Relaxed structures: Mg4La5Al

Films of Mg4La5Al with (110) faces were cut to different thicknesses. Each has the bulk's composition, and bare surfaces. The in-plane lattice was held at the bulk's, and all atoms relaxed.

Mg4La5Al (P4/mmm), relaxed in PBEsol:
{"group": "P4/mmm", "cell": {"a": 3.855, "c": 19.611}, "sites": [["Al", "1d", 0.5, 0.5, 0.5], ["La", "1a", 0, 0, 0], ["La", "2g", 0, 0, 0.2036], ["La", "2g", 0, 0, 0.4099], ["Mg", "2h", 0.5, 0.5, 0.1016], ["Mg", "2h", 0.5, 0.5, 0.3049]]}

The (110) surface of Mg4La5Al (P4/mmm), 5.5 Å film, relaxed in r2SCAN:
20
Lattice="19.9683 0 0 0 5.5492 0 0 0 15.7259" pbc="T T F"
La 8.378 2.775 6.15
La 11.591 2.775 6.15
La 0 2.775 6.534
La 4.356 2.775 6.508
La 15.612 2.775 6.508
Mg 2.152 0 6.714
Al 9.984 0 6.729
Mg 17.816 0 6.714
Mg 6.549 0 6.762
Mg 13.42 0 6.762
Mg 2.152 2.775 9.012
Mg 6.549 2.775 8.964
Al 9.984 2.775 8.997
Mg 13.42 2.775 8.964
Mg 17.816 2.775 9.012
La 0 0 9.192
La 4.356 0 9.218
La 15.612 0 9.218
La 8.378 0 9.576
La 11.591 0 9.576

The (110) surface of Mg4La5Al (P4/mmm), 5.5 Å film, relaxed in PBEsol:
20
Lattice="19.6122 0 0 0 5.451 0 0 0 15.7259" pbc="T T F"
La 8.199 2.726 6.124
La 11.413 2.726 6.124
La 4.369 2.726 6.472
La 15.243 2.726 6.472
La 0 2.726 6.591
Mg 2.201 0 6.759
Mg 6.451 0 6.773
Mg 13.161 0 6.773
Mg 17.411 0 6.759
Al 9.806 0 6.851
Al 9.806 2.726 8.875
Mg 2.201 2.726 8.967
Mg 6.451 2.726 8.952
Mg 13.161 2.726 8.952
Mg 17.411 2.726 8.967
La 0 0 9.134
La 4.369 0 9.254
La 15.243 0 9.254
La 8.199 0 9.602
La 11.413 0 9.602

The (110) surface of Mg4La5Al (P4/mmm), 8.2 Å film, relaxed in r2SCAN:
30
Lattice="19.9683 0 0 0 5.5492 0 0 0 18.4517" pbc="T T F"
Al 9.984 0 6.411
Mg 2.039 0 6.522
Mg 6.198 0 6.528
Mg 13.771 0 6.528
Mg 17.929 0 6.522
La 0 2.775 6.55
La 4.125 2.775 6.575
La 8.413 2.775 6.552
La 11.556 2.775 6.552
La 15.843 2.775 6.575
La 0 0 9.226
La 4.074 0 9.226
La 8.192 0 9.226
La 11.776 0 9.226
La 15.895 0 9.226
Mg 2.033 2.775 9.226
Mg 6.174 2.775 9.226
Al 9.984 2.775 9.226
Mg 13.794 2.775 9.226
Mg 17.935 2.775 9.226
Mg 2.039 0 11.93
Mg 6.198 0 11.924
Mg 13.771 0 11.924
Mg 17.929 0 11.93
La 0 2.775 11.902
La 4.125 2.775 11.877
La 8.413 2.775 11.9
La 11.556 2.775 11.9
La 15.843 2.775 11.877
Al 9.984 0 12.041

The (110) surface of Mg4La5Al (P4/mmm), 8.2 Å film, relaxed in PBEsol:
30
Lattice="19.6122 0 0 0 5.451 0 0 0 18.4517" pbc="T T F"
Mg 2.005 0 6.548
Mg 6.083 0 6.544
Al 9.806 0 6.473
Mg 13.529 0 6.544
Mg 17.608 0 6.548
La 0 2.726 6.595
La 4.05 2.726 6.612
La 8.234 2.726 6.589
La 11.378 2.726 6.589
La 15.562 2.726 6.612
La 0 0 9.226
La 4.004 0 9.226
La 8.034 0 9.226
La 11.578 0 9.226
La 15.608 0 9.226
Mg 2.003 2.726 9.226
Mg 6.059 2.726 9.226
Al 9.806 2.726 9.226
Mg 13.553 2.726 9.226
Mg 17.609 2.726 9.226
La 4.05 2.726 11.84
La 15.562 2.726 11.84
Mg 2.005 0 11.904
Mg 6.083 0 11.908
Mg 13.529 0 11.908
Mg 17.608 0 11.904
La 0 2.726 11.857
La 8.234 2.726 11.863
La 11.378 2.726 11.863
Al 9.806 0 11.979

The (110) surface of Mg4La5Al (P4/mmm), 10.9 Å film, relaxed in r2SCAN:
40
Lattice="19.9683 0 0 0 5.5492 0 0 0 21.1776" pbc="T T F"
La 0 2.775 6.347
La 4.021 2.775 6.382
La 15.948 2.775 6.382
Al 9.984 0 6.472
Mg 1.987 0 6.563
Mg 6.102 0 6.63
Mg 13.867 0 6.63
Mg 17.981 0 6.563
La 8.434 2.775 6.563
La 11.535 2.775 6.563
Mg 2.001 2.775 9.028
Mg 6.036 2.775 9.048
Mg 13.932 2.775 9.048
Mg 17.967 2.775 9.028
La 8.128 0 9.298
La 11.84 0 9.298
Al 9.984 2.775 9.262
La 0 0 9.374
La 3.997 0 9.355
La 15.972 0 9.355
La 0 2.775 11.804
La 3.997 2.775 11.823
La 15.972 2.775 11.823
Al 9.984 0 11.916
La 8.128 2.775 11.88
La 11.84 2.775 11.88
Mg 6.036 0 12.129
Mg 13.932 0 12.129
Mg 2.001 0 12.15
Mg 17.967 0 12.15
Mg 6.102 2.775 14.547
Mg 13.867 2.775 14.547
La 8.434 0 14.615
La 11.535 0 14.615
Mg 1.987 2.775 14.614
Mg 17.981 2.775 14.614
Al 9.984 2.775 14.705
La 0 0 14.831
La 4.021 0 14.796
La 15.948 0 14.796

The (110) surface of Mg4La5Al (P4/mmm), 10.9 Å film, relaxed in PBEsol:
40
Lattice="19.6122 0 0 0 5.451 0 0 0 21.1776" pbc="T T F"
Al 9.806 0 6.522
La 0 2.726 6.499
La 3.967 2.726 6.51
La 15.645 2.726 6.51
Mg 1.968 0 6.574
Mg 6.028 0 6.627
Mg 13.584 0 6.627
Mg 17.644 0 6.574
La 8.259 2.726 6.635
La 11.353 2.726 6.635
Mg 1.983 2.726 9.147
Mg 5.954 2.726 9.139
Mg 13.658 2.726 9.139
Mg 17.629 2.726 9.147
La 0 0 9.323
La 3.955 0 9.319
La 7.987 0 9.297
La 11.626 0 9.297
La 15.657 0 9.319
Al 9.806 2.726 9.301
Al 9.806 0 11.877
La 0 2.726 11.855
La 3.955 2.726 11.858
La 7.987 2.726 11.881
La 11.626 2.726 11.881
La 15.657 2.726 11.858
Mg 1.983 0 12.03
Mg 5.954 0 12.039
Mg 13.658 0 12.039
Mg 17.629 0 12.03
La 8.259 0 14.542
La 11.353 0 14.542
Mg 1.968 2.726 14.604
Mg 6.028 2.726 14.551
Mg 13.584 2.726 14.551
Mg 17.644 2.726 14.604
La 0 0 14.679
La 3.967 0 14.668
La 15.645 0 14.668
Al 9.806 2.726 14.656
